Ba2Sr2AsSe2I (P2/m)

This crystal was derived from Ba4AsSe2Cl (P2/m) by replacing Cl by I, then replacing 50% of the Ba by Sr in an ordered pattern.

We optimised the atoms and lattice with plane-wave HSE06 in our DFT code, keeping the symmetry. For comparison we relaxed it with r2SCAN (our DFT code) and the machine-learned potential PET-OMat-S+D3(BJ).

Computing times, on virtual CPUs of a shared AMD EPYC server
Method | k-points | One run
HSE06 (our DFT code) | 3×5×3 | 66 s on 2 CPUs
r2SCAN (our DFT code) | 3×5×3 | 56 s on 1 CPU
MS2 (GPAW) | 3×5×3 | not given
TASK (GPAW) | 3×5×3 | not given
B3LYP (our DFT code) | 2×4×2 | 92 s on 1 CPU
PET-OMat-S+D3(BJ) | n/a | under 1 s on 1 CPU
One run is the wall time to compute the 8-atom cell from scratch, at fixed geometry with those k-points, plus any analysis of its bands, orbitals and charges, which differs between methods. Semilocal runs correct the energies, forces and stresses of B3LYP (our DFT code) for a coarse k-mesh, and a single run's time leaves them out.

Spin-orbit coupling is left out of the properties listed below, though the crystal holds I. The formation energy's elemental references include the I2 molecule.

Property | Method and value
Band gap (eV) | HSE06 gives 1.15, r2SCAN gives 0.78
Formation energy (eV/atom) | HSE06 gives −1.899, r2SCAN gives −2.008, PET-OMat-S+D3(BJ) gives −1.763
Volume per atom (Å³) | HSE06 gives 36.16, r2SCAN gives 36.26, PET-OMat-S+D3(BJ) gives 35.33
Bulk modulus (GPa) | PET-OMat-S+D3(BJ) gives 35
Harmonic-mean electron mass (m_e) | r2SCAN gives 0.423

In HSE06 the gap is direct. The hybrid B3LYP in our DFT code disagrees on the band gap, giving 1.70 eV. TASK in the program GPAW disagrees on the band gap, giving 1.62 eV.

At 0 K, HSE06 finds no imaginary vibration at the zone centre. Its HSE06 energy of mixing from Ba4AsSe2I and Sr4AsSe2I in the P2/m structure is +20 meV/atom.

{"space_group": "P2/m (No. 10)", "abc_angstrom": [8.042, 4.675, 8.118], "angles": [90, 108.61, 90], "sites": [["I", "1f", 0, 0.5, 0.5], ["As", "1a", 0, 0, 0], ["Se", "1e", 0.5, 0.5, 0], ["Se", "1g", 0.5, 0, 0.5], ["Ba", "2m", 0.7319, 0, 0.227], ["Sr", "2n", 0.2459, 0.5, 0.2251]]}